Tetragonal CaZn2Ga2 from first principles

CaZn2Ga2 was derived from CaZn2Ge2 (P4/nmm; itself made from CaBe2Ge2 by substitution) by replacing Ge by Ga.

How was it computed?
PBEsol: plane-wave DFT (GPAW), gave the structure
PET-OMAD-S: machine-learned potential, relaxed for itself

Computing times, on virtual CPUs of a shared server
Method | k-points | One run
PBEsol (GPAW) | 8×8×3 | 2.3 min on 2 CPUs
PET-OMAD-S | n/a | under 1 s on 1 CPU
One run is the wall time to compute the 10-atom cell from scratch, at fixed geometry with those k-points, plus any analysis of its bands, orbitals and charges, which differs between methods.

The density of states is a broadened average over interpolated bands, and can be 20% or more from the value at the Fermi level itself.

What does the calculation predict?
Property | PBEsol | PET-OMAD-S
Formation energy (eV/atom) | −0.353 | −0.365
Volume per atom (Å³) | 18.59 | 18.35
Bulk modulus (GPa) | n/a | 60
Density of states at E_F (states/eV per atom) | 0.32 | n/a

It has no band gap in PBEsol, and the states at the Fermi level are mainly Ga p and Zn p.

What is known of its stability?
At 0 K, PET-OMAD-S finds no imaginary vibration in a supercell of 40 atoms.

Where are the atoms?
The crystal is tetragonal (P4/nmm). Its primitive cell in POSCAR format:
CaZn2Ga2
1.0
4.1239 0 0
0 4.1239 0
0 0 10.9299
Ca Zn Ga
2 4 4
Direct
0.5 0 0.7483
0 0.5 0.2517
0 0.5 0.8603
0.5 0 0.1397
0.5 0.5 0.5
0 0 0.5
0.5 0.5 0
0 0 0
0.5 0 0.3632
0 0.5 0.6368